Relaxed structures: BaNa2S2

One point defect at a time was put into BaNa2S2: S vacancy; Na vacancy; S interstitial. The perfect cell has 30 atoms. Its lattice was held, and the atoms relaxed.

A neutral S vacancy in BaNa2S2 (P-3m1), 30-atom cell, relaxed in PBEsol (GPAW):
{"group": "P31m", "cell": {"a": 7.874, "c": 14.789}, "sites": [["Ba", "3c", 0, 0.3334, 0.0002], ["Ba", "3c", 0, 0.342, 0.4981], ["Na", "1a", 0, 0, 0.3122], ["Na", "1a", 0, 0, 0.8159], ["Na", "2b", "1/3", "2/3", 0.3111], ["Na", "2b", "1/3", "2/3", 0.8117], ["Na", "3c", 0, 0.6671, 0.1864], ["Na", "3c", 0, 0.676, 0.6881], ["S", "1a", 0, 0, 0.1222], ["S", "2b", "1/3", "2/3", 0.1225], ["S", "2b", "1/3", "2/3", 0.6188], ["S", "3c", 0, 0.6652, 0.881], ["S", "3c", 0, 0.6683, 0.3796]]}

A neutral Na vacancy in BaNa2S2 (P-3m1), 30-atom cell, spin-polarized, relaxed in PBEsol (GPAW):
{"group": "P31m", "cell": {"a": 7.874, "c": 14.789}, "sites": [["Ba", "3c", 0, 0.3241, 0.9952], ["Ba", "3c", 0, 0.3382, 0.5008], ["Na", "1a", 0, 0, 0.3145], ["Na", "2b", "1/3", "2/3", 0.3109], ["Na", "2b", "1/3", "2/3", 0.8119], ["Na", "3c", 0, 0.6643, 0.185], ["Na", "3c", 0, 0.6951, 0.6969], ["S", "1a", 0, 0, 0.1237], ["S", "1a", 0, 0, 0.6061], ["S", "2b", "1/3", "2/3", 0.1192], ["S", "2b", "1/3", "2/3", 0.6232], ["S", "3c", 0, 0.6521, 0.8826], ["S", "3c", 0, 0.666, 0.3771]]}

A neutral S interstitial in BaNa2S2 (P-3m1), 30-atom cell, relaxed in PBEsol (GPAW):
31
Lattice="6.8189 -3.9369 0 -6.8189 -3.9369 0 0 0 -14.7894" pbc="T T T"
Ba 2.05 -3.857 -14.498
Ba -2.38 -3.656 -14.498
S -4.656 -5.101 -12.918
S -0.145 -5.144 -12.821
S 4.456 -5.049 -12.821
Na 2.141 -6.462 -11.888
Na -2.359 -6.427 -11.884
Na -0.079 -2.433 -11.888
Na -4.551 -5.162 -10.082
Na 4.521 -5.161 -10.05
Na -0.015 -5.144 -10.05
S -2.264 -6.482 -9.102
S 2.276 -6.492 -9.106
S 0.014 -2.535 -9.106
Ba 0.026 -7.804 -7.362
Ba -2.243 -3.885 -7.34
Ba 2.316 -3.862 -7.34
S 0.078 -5.163 -5.616
S -2.235 -1.296 -5.616
S -4.478 -5.203 -5.542
Na -4.554 -2.638 -4.661
Na 0.081 -2.484 -4.661
Na -2.141 -6.553 -4.552
Na 0.612 -4.85 -2.909
Na -2.239 -1.916 -2.91
Na -4.501 -5.191 -2.652
S -1.75 -5.56 -1.964
S 4.013 -3.453 -1.964
S 2.265 -6.521 -1.671
S 0.034 -2.511 -1.671
Ba -0.203 -7.672 -0.091
